Trigonal ZrTaCoNi3 from first principles

ZrTaCoNi3 was derived from ZrTaCo4 (F-43m) by replacing 75% of the Co by Ni in an ordered pattern.

The geometry is from PBEsol (VASP, 450 eV cutoff) under symmetry constraints. Values from the machine-learned potential PET-OMat-S, r2SCAN (VASP) and BEEF-vdW (VASP) follow a separate relaxation.

Computing times, on virtual CPUs of a shared Intel Xeon server
Method | k-points | One run
PBEsol (VASP) | 10×10×10 | 2.5 min on 1 CPU
BEEF-vdW (VASP) | 10×10×10 | 3 min on 1 CPU
r2SCAN (VASP) | 10×10×10 | 2.2 min on 6 CPUs
RPA@PBEsol (VASP) | n/a | 62 min on 16 CPUs
PET-OMat-S | n/a | under 1 s on 1 CPU
One run is the wall time to compute the 6-atom cell from scratch, at fixed geometry with those k-points, plus any analysis of its bands, orbitals and charges, which differs between methods. The RPA's time for a cell covers about twenty starts of its program, on the primitive cell and several k-meshes, which count as one run.

The properties listed below are for a state with no moment on Co or Ni. BEEF-vdW is a GGA with nonlocal correlation for dispersion forces, fitted with surface chemistry in mind. The density of states is a broadened average over interpolated bands, and can be 20% or more from the value at the Fermi level itself. A review of the runs doubts the density of states, as the average over energy may be far from the value at the Fermi level itself, and can even change the other way.

Method | Formation energy (eV/atom) | Volume per atom (Å³) | Bulk modulus (GPa) | Density of states within 0.4 eV of E_F (states/eV per atom)
PBEsol | −0.312 | 12.90 | n/a | 1.14
PET-OMat-S | −0.291 | 13.35 | 187 | n/a
r2SCAN | −0.228 | 13.11 | n/a | 1.04
BEEF-vdW | −0.263 | 13.55 | n/a | 1.23

It has no band gap in PBEsol.

At 0 K, PET-OMat-S finds no imaginary vibration in a supercell of 48 atoms. Its PBEsol energy of mixing from ZrTaCo4 and ZrTaNi4 in the F-43m structure is −4 meV/atom. The RPA's numerical error is about 5 meV per atom in a crystal with a clear gap and 15 in one without (40 in a magnetic metal), or at times three times that, so it doesn't resolve smaller differences. Its formation energies count from magnetic elements whose own energies can be 0.1 to 0.2 eV per atom off. In RPA@PBEsol (VASP), at the PBEsol geometry and so with some strain energy, this crystal's formation energy from the elements is −0.263 eV/atom.

The crystal is trigonal, R3m (No. 160, hexagonal axes), with a = 4.771 Å, c = 11.781 Å. Its sites are Ni 9b (0.1670, 0.3341, 0.2090); Co 3a (0, 0, 0.3764); Zr 3a (0, 0, 0.9997); Ta 3a (0, 0, 0.7468).